Orthorhombic Sc2AlInN4 from first principles

Sc2AlInN4 was modelled from Sc3InN4 (Cmmm; itself made from ScN by substitution) by replacing 33.3% of the Sc by Al in an ordered pattern, then rearranging the Sc and In atoms into a pattern of space group Imma.

Structure relaxed by PBEsol in the program VASP. Relaxed separately: the machine-learned potential PET-MAD-S 1.6.

Computing times, on virtual CPUs of a shared server
Method | k-points | One run
PBEsol (VASP) | 5×5×5 | 3.8 min on 2 CPUs
PET-MAD-S 1.6 | n/a | under 1 s on 1 CPU
One run is the wall time to compute the 16-atom cell from scratch, at fixed geometry with those k-points, plus any analysis of its bands, orbitals and charges, which differs between methods.

Property | PBEsol | PET-MAD-S 1.6
Band gap (eV) | 0.63 | n/a
Formation energy (eV/atom) | −1.223 | −1.360
Volume per atom (Å³) | 10.92 | 10.92
Bulk modulus (GPa) | n/a | 207
Harmonic-mean electron mass (m_e) | 0.379 | n/a
Harmonic-mean hole mass (m_e) | 0.53 | n/a

In PBEsol the gap is indirect; the valence edge is mainly N p; the conduction edge is mainly Sc d.

At 0 K, PET-MAD-S 1.6 finds no imaginary vibration at the zone centre. In PBEsol another ordering, of space group Cmmm, lies 21 meV/atom lower.

{"space_group": "Imma (No. 74)", "abc_angstrom": [6.309, 8.813, 6.285], "angles": [90, 90, 90], "sites": [["N", "4e", 0, 0.25, 0.4997], ["N", "4e", 0, 0.75, 0.0223], ["N", "8g", 0.25, 0.0092, 0.75], ["Al", "4d", 0.25, 0.25, 0.75], ["Sc", "4c", 0.25, 0.25, 0.25], ["Sc", "4b", 0, 0, 0.5], ["In", "4a", 0, 0, 0]]}

Sc has 6 N at 2.20 to 2.33 Å; Al has 6 N at 2.12 to 2.23 Å; In has 6 N at 2.21 to 2.23 Å.